Computed properties of KNa2LaI6 (R3)

The starting structure is a calculated one from the Alexandria database (agm004962856).

Method
The geometry is from PBEsol (VASP, 520 eV cutoff) under symmetry constraints. Single-point runs followed with the hybrid HSE06 (Quantum ESPRESSO). Values from the machine-learned potential MACE-MPA-0 and r2SCAN (GPAW) follow a separate relaxation.

Computing times, on virtual CPUs of a shared Intel Xeon server
Method | k-points | One run
PBEsol (VASP) | 4×4×4 | not given
r2SCAN (GPAW) | 4×4×4 | 14 min on 8 CPUs
HSE06 (Quantum ESPRESSO) | 2×2×2 | not given
B1WC (VASP) | 2×2×2 | not given
MACE-MPA-0 | n/a | under 1 s on 1 CPU
One run is the wall time to compute the 10-atom cell from scratch, at fixed geometry with those k-points, plus any analysis of its bands, orbitals and charges, which differs between methods. Semilocal runs correct the energies, forces and stresses of B1WC (VASP) for a coarse k-mesh, and a single run's time leaves them out.

Spin-orbit coupling is left out of the properties listed below, though the crystal holds I. The formation energy's elemental references include the I2 molecule.

Structure
The crystal is trigonal, R3 (No. 146, hexagonal axes), with a = 8.124 Å, c = 22.104 Å. Its sites are Na 3a (0, 0, 0.1917), 3a (0, 0, 0.7038); K 3a (0, 0, 0.9978); I 9b (0.0080, 0.3276, 0.1067), 9b (0.2862, 0.3479, 0.2715); La 3a (0, 0, 0.5135). K has 6 I at 3.42 to 3.57 Å; Na has 6 I at 3.15 to 3.26 Å; La has 6 I at 3.15 Å.

Properties
Property | PBEsol | HSE06 | MACE-MPA-0 | r2SCAN
Band gap (eV) | 3.34 | 4.72 | n/a | 3.66
Formation energy (eV/atom) | −1.562 | n/a | −1.568 | n/a
Volume per atom (Å³) | 42.12 | n/a | 45.01 | 43.63
Bulk modulus (GPa) | 12 | n/a | 12 | 13
Shear modulus (GPa) | 4 | n/a | 4 | 5
Debye temperature from elasticity (K) | 94 | n/a | 104 | 106

In PBEsol the valence edge is mainly I p; the conduction edge is mainly La f. Local-orbital BLYP+D3(BJ) in the program SIESTA disagrees on the formation energy, giving −1.973 eV/atom.

Stability
At 0 K, PBEsol finds no imaginary vibration at the zone centre.